Relaxed structures: TiNiSi4

A uniaxial stress strained TiNiSi4 along [1-100]. Positive strain is tensile. Indices refer to the conventional cell of the ordered crystal (R-3m). The atoms and the rest of the lattice relaxed, so that the only stress is the imposed one.

TiNiSi4 (R-3m), -1.5% uniaxial strain along [1-100], relaxed in PBEsol (VASP):
{"group": "C2/m", "cell": {"a": 6.213, "b": 3.669, "c": 7.83, "beta": 105.03}, "sites": [["Ni", "2d", 0, 0.5, 0.5], ["Si", "4i", 0.0993, 0.5, 0.8024], ["Si", "4i", 0.1186, 0, 0.3624], ["Ti", "2a", 0, 0, 0]]}

TiNiSi4 (R-3m), -3% uniaxial strain along [1-100], relaxed in PBEsol (VASP):
{"group": "C2/m", "cell": {"a": 6.119, "b": 3.699, "c": 7.824, "beta": 104.49}, "sites": [["Ni", "2d", 0, 0.5, 0.5], ["Si", "4i", 0.0975, 0.5, 0.8024], ["Si", "4i", 0.1161, 0, 0.3622], ["Ti", "2a", 0, 0, 0]]}

TiNiSi4 (R-3m), -4.5% uniaxial strain along [1-100], relaxed in PBEsol (VASP):
{"group": "C2/m", "cell": {"a": 6.024, "b": 3.73, "c": 7.817, "beta": 103.94}, "sites": [["Ni", "2d", 0, 0.5, 0.5], ["Si", "4i", 0.0954, 0.5, 0.8025], ["Si", "4i", 0.1136, 0, 0.362], ["Ti", "2a", 0, 0, 0]]}

TiNiSi4 (R-3m), -4.5% uniaxial strain along [1-100], other dimensions held, relaxed in PBEsol (VASP):
{"group": "C2/m", "cell": {"a": 6.024, "b": 3.642, "c": 7.81, "beta": 104.9}, "sites": [["Ni", "2d", 0, 0.5, 0.5], ["Si", "4i", 0.0974, 0.5, 0.803], ["Si", "4i", 0.1159, 0, 0.3618], ["Ti", "2a", 0, 0, 0]]}
